Relaxed structures: SnMoS4

Sheets with different numbers of (010) layers were taken from layered SnMoS4, stacked as in the bulk. Indices refer to the conventional cell of the ordered crystal (Pmmn). On the hexagonal axes of the simpler crystal in which Mo and Sn aren't told apart, (010) is of the type {0001}. Each sheet stands free in vacuum, and its atoms and in-plane lattice relaxed.

SnMoS4 (Pmmn), relaxed in LDA (SIESTA):
{"group": "Pmmn", "origin": 2, "cell": {"a": 3.316, "b": 11.232, "c": 6.258}, "sites": [["Mo", "2a", 0.25, 0.25, 0.5983], ["S", "4e", 0.25, 0.1103, 0.8839], ["S", "4e", 0.25, 0.6157, 0.5432], ["Sn", "2b", 0.25, 0.75, 0.9015]]}

A sheet of SnMoS4 (Pmmn), 1 layer, relaxed in PBE+D3(BJ) (VASP):
6
Lattice="3.2991 0 0 0 6.2361 0 0 0 16.1326" pbc="T T F"
S 0 0.711 6.498
S 1.65 3.435 6.525
Mo 0 2.536 8.066
Sn 1.65 5.636 8.066
S 0 0.711 9.635
S 1.65 3.435 9.607

A sheet of SnMoS4 (Pmmn), 1 layer, relaxed in LDA (SIESTA):
6
Lattice="3.2622 0 0 0 6.2298 0 0 0 16.1326" pbc="T T F"
S 0 0.734 6.5
S 1.631 3.423 6.528
Mo 0 2.527 8.066
Sn 1.631 5.606 8.066
S 0 0.734 9.633
S 1.631 3.423 9.605

A sheet of SnMoS4 (Pmmn), 2 layers, relaxed in PBE+D3(BJ) (VASP):
12
Lattice="3.3262 0 0 0 6.2091 0 0 0 21.8766" pbc="T T F"
S 0 0.687 6.47
S 1.663 3.389 6.489
Mo 0 2.519 8.037
Sn 1.663 5.618 8.027
S 0 0.698 9.606
S 1.663 3.412 9.554
S 0 2.797 12.323
S 1.663 5.511 12.27
Sn 0 0.591 13.849
Mo 1.663 3.69 13.84
S 0 2.82 15.387
S 1.663 5.522 15.407

A sheet of SnMoS4 (Pmmn), 2 layers, relaxed in LDA (SIESTA):
12
Lattice="3.2828 0 0 0 6.2311 0 0 0 21.8766" pbc="T T F"
S 0 0.736 6.538
S 1.641 3.388 6.567
Mo 0 2.523 8.119
Sn 1.641 5.606 8.071
S 1.641 3.428 9.628
S 0 0.727 9.674
S 0 2.804 12.249
S 1.641 5.504 12.203
Sn 0 0.625 13.806
Mo 1.641 3.708 13.758
S 0 2.843 15.31
S 1.641 5.495 15.339
